Relaxed structures: SnGe7

The amount of P in SnGe7 was varied, by putting it in place of one Ge atom (site 14 of 14) in cells of 32 and 16 atoms. In each cell the atoms and the lattice relaxed.

SnGe7 (Pm), relaxed in r2SCAN (our DFT code):
{"group": "Pm", "cell": {"a": 7.088, "b": 4.086, "c": 13.43, "beta": 90.01}, "sites": [["Ge", "1a", 0.0018, 0, 0.5985], ["Ge", "1a", 0.0022, 0, 0.0967], ["Ge", "1a", 0.0141, 0, 0.9143], ["Ge", "1a", 0.3339, 0, 0.846], ["Ge", "1a", 0.3344, 0, 0.6581], ["Ge", "1a", 0.6537, 0, 0.3399], ["Ge", "1a", 0.6639, 0, 0.1533], ["Ge", "1b", 0.1695, 0.5, 0.1551], ["Ge", "1b", 0.181, 0.5, 0.3374], ["Ge", "1b", 0.4875, 0.5, 0.9102], ["Ge", "1b", 0.4971, 0.5, 0.5914], ["Ge", "1b", 0.4976, 0.5, 0.0925], ["Ge", "1b", 0.4988, 0.5, 0.4052], ["Ge", "1b", 0.8306, 0.5, 0.6507], ["Sn", "1a", 0.0009, 0, 0.4048], ["Sn", "1b", 0.8329, 0.5, 0.8461]]}

SnGe7 (Pm), relaxed in PBEsol (our DFT code):
{"group": "Pm", "cell": {"a": 7.089, "b": 4.087, "c": 13.391, "beta": 90.01}, "sites": [["Ge", "1a", 0.0017, 0, 0.0972], ["Ge", "1a", 0.0019, 0, 0.5989], ["Ge", "1a", 0.0144, 0, 0.9144], ["Ge", "1a", 0.3342, 0, 0.8459], ["Ge", "1a", 0.3347, 0, 0.6578], ["Ge", "1a", 0.6535, 0, 0.3399], ["Ge", "1a", 0.6639, 0, 0.1529], ["Ge", "1b", 0.1694, 0.5, 0.1547], ["Ge", "1b", 0.1814, 0.5, 0.3375], ["Ge", "1b", 0.4874, 0.5, 0.9101], ["Ge", "1b", 0.4968, 0.5, 0.5916], ["Ge", "1b", 0.4978, 0.5, 0.0928], ["Ge", "1b", 0.4993, 0.5, 0.4053], ["Ge", "1b", 0.8303, 0.5, 0.6502], ["Sn", "1a", 0.0006, 0, 0.4048], ["Sn", "1b", 0.8327, 0.5, 0.8461]]}

SnGe7 (Pm), relaxed in r2SCAN+rVV10 (our DFT code):
{"group": "Pm", "cell": {"a": 7.06, "b": 4.07, "c": 13.38, "beta": 90.0}, "sites": [["Ge", "1a", 0.002, 0, 0.5986], ["Ge", "1a", 0.0021, 0, 0.0967], ["Ge", "1a", 0.0143, 0, 0.9143], ["Ge", "1a", 0.334, 0, 0.8459], ["Ge", "1a", 0.3347, 0, 0.6581], ["Ge", "1a", 0.6536, 0, 0.3399], ["Ge", "1a", 0.664, 0, 0.1533], ["Ge", "1b", 0.1694, 0.5, 0.155], ["Ge", "1b", 0.181, 0.5, 0.3373], ["Ge", "1b", 0.4874, 0.5, 0.9102], ["Ge", "1b", 0.4971, 0.5, 0.5913], ["Ge", "1b", 0.4976, 0.5, 0.0925], ["Ge", "1b", 0.4988, 0.5, 0.4052], ["Ge", "1b", 0.8306, 0.5, 0.6506], ["Sn", "1a", 0.0007, 0, 0.4049], ["Sn", "1b", 0.8328, 0.5, 0.846]]}

SnGe7 (Pm), relaxed in HSE06 (our DFT code):
{"group": "Pm", "cell": {"a": 7.098, "b": 4.091, "c": 13.441, "beta": 90.0}, "sites": [["Ge", "1a", 0.0018, 0, 0.5984], ["Ge", "1a", 0.002, 0, 0.0967], ["Ge", "1a", 0.0138, 0, 0.914], ["Ge", "1a", 0.3339, 0, 0.8459], ["Ge", "1a", 0.3344, 0, 0.6581], ["Ge", "1a", 0.6541, 0, 0.3401], ["Ge", "1a", 0.664, 0, 0.1535], ["Ge", "1b", 0.1694, 0.5, 0.155], ["Ge", "1b", 0.1807, 0.5, 0.3375], ["Ge", "1b", 0.4879, 0.5, 0.91], ["Ge", "1b", 0.4972, 0.5, 0.5915], ["Ge", "1b", 0.4977, 0.5, 0.0926], ["Ge", "1b", 0.4988, 0.5, 0.4052], ["Ge", "1b", 0.8307, 0.5, 0.6507], ["Sn", "1a", 0.0009, 0, 0.4048], ["Sn", "1b", 0.8329, 0.5, 0.8459]]}

SnGe7 (Pm), relaxed in rev-vdW-DF2 (CP2K):
{"group": "Pm", "cell": {"a": 7.216, "b": 4.159, "c": 13.642, "beta": 90.03}, "sites": [["Ge", "1a", 0.0017, 0, 0.5986], ["Ge", "1a", 0.002, 0, 0.0969], ["Ge", "1a", 0.0139, 0, 0.9144], ["Ge", "1a", 0.3338, 0, 0.8462], ["Ge", "1a", 0.3343, 0, 0.6579], ["Ge", "1a", 0.654, 0, 0.3401], ["Ge", "1a", 0.6639, 0, 0.153], ["Ge", "1b", 0.1699, 0.5, 0.1547], ["Ge", "1b", 0.1811, 0.5, 0.3375], ["Ge", "1b", 0.4879, 0.5, 0.9101], ["Ge", "1b", 0.4966, 0.5, 0.5915], ["Ge", "1b", 0.4978, 0.5, 0.0926], ["Ge", "1b", 0.4989, 0.5, 0.4053], ["Ge", "1b", 0.8302, 0.5, 0.6503], ["Sn", "1a", 0.0012, 0, 0.4049], ["Sn", "1b", 0.8329, 0.5, 0.846]]}

P substituting for Ge (site 14 of 14) in SnGe7 (Pm), 3.57% P, relaxed in r2SCAN (our DFT code):
32
Lattice="0 -8.1841 0 7.106 -4.092 0.0075 0.0142 4.092 13.3685" pbc="T T T"
Ge 0.086 0 1.141
Ge 3.472 -6.116 1.196
Ge 0.104 -4.092 1.162
Ge 3.472 -2.069 1.196
Ge 2.379 -8.184 2.007
Sn 5.918 -10.227 2.066
Sn 5.918 -6.141 2.066
Ge 2.369 -4.092 2.086
Ge 2.385 -4.092 4.623
Ge 2.394 0 4.559
Ge 5.907 -6.136 4.689
Ge 5.907 -2.048 4.689
Ge 0.029 0 5.337
Ge 7.11 -8.184 5.384
Ge 3.546 -6.151 5.479
Ge 3.546 -2.033 5.479
Sn 0.018 0 7.931
Sn 7.114 -8.184 7.994
Ge 3.553 -6.136 7.985
Ge 3.553 -2.048 7.985
Ge 1.288 -6.146 8.845
Ge 4.666 -4.092 8.818
Ge 1.288 -2.038 8.845
Ge 4.647 0 8.881
Ge 4.748 -4.092 11.313
Ge 1.21 -2.03 11.281
P 4.72 0 11.328
Ge 1.21 2.03 11.281
Ge 3.544 -6.148 12.108
Ge 0.034 -4.092 12.056
Ge 3.544 -2.036 12.108
Ge 0.031 0 12.085

P substituting for Ge (site 14 of 14) in SnGe7 (Pm), 3.57% P, relaxed in PBEsol (our DFT code):
32
Lattice="0 -8.1727 0 7.0985 -4.0863 0.0064 0.0122 4.0863 13.3469" pbc="T T T"
Ge 0.081 0 1.14
Ge 3.468 -6.103 1.194
Ge 0.109 -4.086 1.161
Ge 3.468 -2.069 1.194
Ge 2.377 -8.173 1.995
Sn 5.911 -10.21 2.066
Sn 5.911 -6.136 2.066
Ge 2.368 -4.086 2.093
Ge 2.395 0 4.542
Ge 2.385 -4.086 4.624
Ge 5.899 -6.128 4.685
Ge 5.899 -2.045 4.685
Ge 0.033 0 5.32
Ge 0.005 -4.086 5.366
Ge 3.542 -6.145 5.47
Ge 3.542 -2.027 5.47
Sn 0.014 0 7.911
Sn 7.101 -8.173 7.98
Ge 3.55 -6.129 7.97
Ge 3.55 -2.044 7.97
Ge 1.286 -6.139 8.828
Ge 4.661 -4.086 8.8
Ge 1.286 -2.034 8.828
Ge 4.641 0 8.872
Ge 4.743 -4.086 11.295
Ge 1.205 -2.026 11.263
P 4.714 0 11.311
Ge 1.205 2.026 11.263
Ge 0.02 -4.086 12.033
Ge 3.541 -6.144 12.087
Ge 3.541 -2.029 12.087
Ge 0.027 0 12.064

P substituting for Ge (site 14 of 14) in SnGe7 (Pm), 3.57% P, relaxed in r2SCAN+rVV10 (our DFT code):
32
Lattice="0 -8.1509 0 7.0769 -4.0755 0.007 0.0132 4.0755 13.3189" pbc="T T T"
Ge 0.085 0 1.136
Ge 3.457 -6.09 1.19
Ge 0.106 -4.075 1.157
Ge 3.457 -2.061 1.19
Ge 2.369 -8.151 1.998
Sn 5.893 -10.184 2.058
Sn 5.893 -6.117 2.058
Ge 2.36 -4.075 2.082
Ge 2.386 0 4.538
Ge 2.376 -4.075 4.607
Ge 5.882 -6.112 4.671
Ge 5.882 -2.039 4.671
Ge 0.03 0 5.315
Ge 7.081 -8.151 5.363
Ge 3.531 -6.127 5.46
Ge 3.531 -2.024 5.46
Sn 0.017 0 7.9
Sn 7.082 -8.151 7.963
Ge 3.54 -6.112 7.955
Ge 3.54 -2.039 7.955
Ge 1.283 -6.121 8.812
Ge 4.646 -4.075 8.786
Ge 1.283 -2.03 8.812
Ge 4.627 0 8.851
Ge 1.203 -2.021 11.239
Ge 1.203 2.021 11.239
Ge 4.728 -4.075 11.271
P 4.7 0 11.287
Ge 0.031 -4.075 12.009
Ge 0.029 0 12.04
Ge 3.529 -6.124 12.062
Ge 3.529 -2.027 12.062

P substituting for Ge (site 14 of 14) in SnGe7 (Pm), 3.57% P, relaxed in HSE06 (our DFT code):
32
Lattice="0 -8.1949 0 7.1174 -4.0975 0.0068 0.0129 4.0975 13.3727" pbc="T T T"
Ge 0.084 0 1.141
Ge 3.479 -6.124 1.197
Ge 0.102 -4.097 1.167
Ge 3.479 -2.071 1.197
Ge 2.382 -8.195 2.008
Sn 5.927 -10.241 2.065
Sn 5.927 -6.149 2.065
Ge 2.373 -4.097 2.089
Ge 2.388 -4.097 4.626
Ge 2.397 0 4.56
Ge 5.917 -6.145 4.687
Ge 5.917 -2.05 4.687
Ge 0.028 0 5.34
Ge 7.121 -8.195 5.387
Ge 3.553 -6.16 5.479
Ge 3.553 -2.035 5.479
Sn 0.017 0 7.935
Sn 7.123 -8.195 7.998
Ge 3.559 -6.145 7.989
Ge 3.559 -2.05 7.989
Ge 1.288 -6.154 8.845
Ge 4.675 -4.097 8.821
Ge 1.288 -2.041 8.845
Ge 4.656 0 8.889
Ge 4.754 -4.097 11.316
Ge 1.21 -2.033 11.284
P 4.728 0 11.333
Ge 1.21 2.033 11.284
Ge 3.549 -6.159 12.108
Ge 0.03 -4.097 12.053
Ge 3.549 -2.036 12.108
Ge 0.029 0 12.089

P substituting for Ge (site 14 of 14) in SnGe7 (Pm), 3.57% P, relaxed in rev-vdW-DF2 (CP2K):
32
Lattice="0 -8.3185 0 7.2195 -4.1592 0.0081 0.0153 4.1592 13.6108" pbc="T T T"
Ge 3.531 -6.211 1.218
Ge 0.106 -4.159 1.183
Ge 3.531 -2.108 1.218
Ge 0.075 0 1.167
Ge 2.415 -8.318 2.025
Sn 6.013 -10.39 2.109
Sn 6.013 -6.247 2.109
Ge 2.405 -4.159 2.132
Ge 2.435 0 4.627
Ge 2.425 -4.159 4.714
Ge 6 -6.237 4.778
Ge 6 -2.082 4.778
Ge 0.034 0 5.431
Ge 7.224 -8.318 5.486
Ge 3.601 -6.256 5.581
Ge 3.601 -2.062 5.581
Ge 3.609 -6.237 8.128
Sn 0.013 -4.159 8.129
Ge 3.609 -2.082 8.128
Sn 0.022 0 8.066
Ge 1.306 -6.249 9.004
Ge 4.746 -4.159 8.972
Ge 1.306 -2.069 9.004
Ge 4.727 0 9.041
Ge 4.83 -4.159 11.514
Ge 1.228 -2.061 11.485
P 4.798 0 11.531
Ge 1.228 2.061 11.485
Ge 3.606 -6.253 12.333
Ge 0.023 -4.159 12.281
Ge 3.606 -2.065 12.333
Ge 0.033 0 12.308

P substituting for Ge (site 14 of 14) in SnGe7 (Pm), 7.14% P, relaxed in r2SCAN (our DFT code):
16
Lattice="0 -4.1302 0 -7.0886 0 -0.0093 -0.0176 0 -13.2673" pbc="T T T"
Ge -3.634 -2.065 -12.126
Ge -7.019 0 -12.136
Ge -4.723 0 -11.273
Sn -1.198 -2.065 -11.233
Ge -4.709 0 -8.708
Ge -1.208 -2.065 -8.614
Ge -7.094 0 -7.962
Ge -3.561 -2.065 -7.816
Sn -0.009 0 -5.355
Ge -3.555 -2.065 -5.3
Ge -5.837 -2.065 -4.506
Ge -2.464 0 -4.44
Ge -5.915 -2.065 -2.085
P -2.397 0 -2.026
Ge -3.537 -2.065 -1.325
Ge -7.077 0 -1.317

P substituting for Ge (site 14 of 14) in SnGe7 (Pm), 7.14% P, relaxed in PBEsol (our DFT code):
16
Lattice="0 -4.1247 0 -7.0752 0 -0.0082 -0.0156 0 -13.2417" pbc="T T T"
Ge -3.628 -2.062 -12.101
Ge -7.007 0 -12.109
Sn -1.197 -2.062 -11.207
Ge -4.712 0 -11.25
Ge -4.692 0 -8.691
Ge -1.203 -2.062 -8.593
Ge -7.075 0 -7.953
Ge -3.552 -2.062 -7.798
Ge -3.542 -2.062 -5.288
Sn -0.009 0 -5.349
Ge -5.826 -2.062 -4.502
Ge -2.455 0 -4.428
Ge -5.912 -2.062 -2.082
P -2.387 0 -2.017
Ge -3.53 -2.062 -1.324
Ge -7.073 0 -1.315

P substituting for Ge (site 14 of 14) in SnGe7 (Pm), 7.14% P, relaxed in r2SCAN+rVV10 (our DFT code):
16
Lattice="0 -4.1125 0 -7.061 0 -0.0092 -0.0174 0 -13.2165" pbc="T T T"
Ge -3.622 -2.056 -12.079
Ge -6.991 0 -12.09
Sn -1.195 -2.056 -11.189
Ge -4.705 0 -11.227
Ge -4.689 0 -8.675
Ge -1.203 -2.056 -8.58
Ge -7.064 0 -7.935
Ge -3.547 -2.056 -7.785
Ge -3.539 -2.056 -5.28
Sn -0.009 0 -5.337
Ge -5.814 -2.056 -4.49
Ge -2.454 0 -4.423
Ge -5.895 -2.056 -2.078
P -2.385 0 -2.015
Ge -3.525 -2.056 -1.319
Ge -7.051 0 -1.312

P substituting for Ge (site 14 of 14) in SnGe7 (Pm), 7.14% P, relaxed in HSE06 (our DFT code):
16
Lattice="0 -4.1473 0 -7.087 0 -0.0066 -0.0126 0 -13.2563" pbc="T T T"
Ge -3.628 -2.074 -12.119
Ge -7.017 0 -12.119
Ge -4.713 0 -11.263
Sn -1.193 -2.074 -11.225
Ge -4.702 0 -8.697
Ge -1.201 -2.074 -8.608
Ge -7.09 0 -7.954
Ge -3.555 -2.074 -7.807
Ge -3.552 -2.074 -5.287
Sn -0.01 0 -5.349
Ge -5.842 -2.074 -4.504
Ge -2.463 0 -4.428
Ge -5.915 -2.074 -2.08
P -2.399 0 -2.016
Ge -3.524 -2.074 -1.337
Ge -7.082 0 -1.317

P substituting for Ge (site 14 of 14) in SnGe7 (Pm), 7.14% P, relaxed in rev-vdW-DF2 (CP2K):
16
Lattice="0 -4.2 0 -7.1923 0 -0.0107 -0.0202 0 -13.5186" pbc="T T T"
Ge -3.686 -2.1 -12.353
Ge -7.133 0 -12.362
Ge -4.796 0 -11.495
Sn -1.217 -2.1 -11.435
Ge -4.774 0 -8.879
Ge -1.227 -2.1 -8.772
Ge -7.196 0 -8.116
Ge -3.618 -2.1 -7.961
Sn -7.197 0 -5.478
Ge -3.608 -2.1 -5.403
Ge -5.929 -2.1 -4.597
Ge -2.496 0 -4.531
Ge -6.009 -2.1 -2.132
P -2.424 0 -2.068
Ge -3.585 -2.1 -1.342
Ge -7.189 0 -1.334
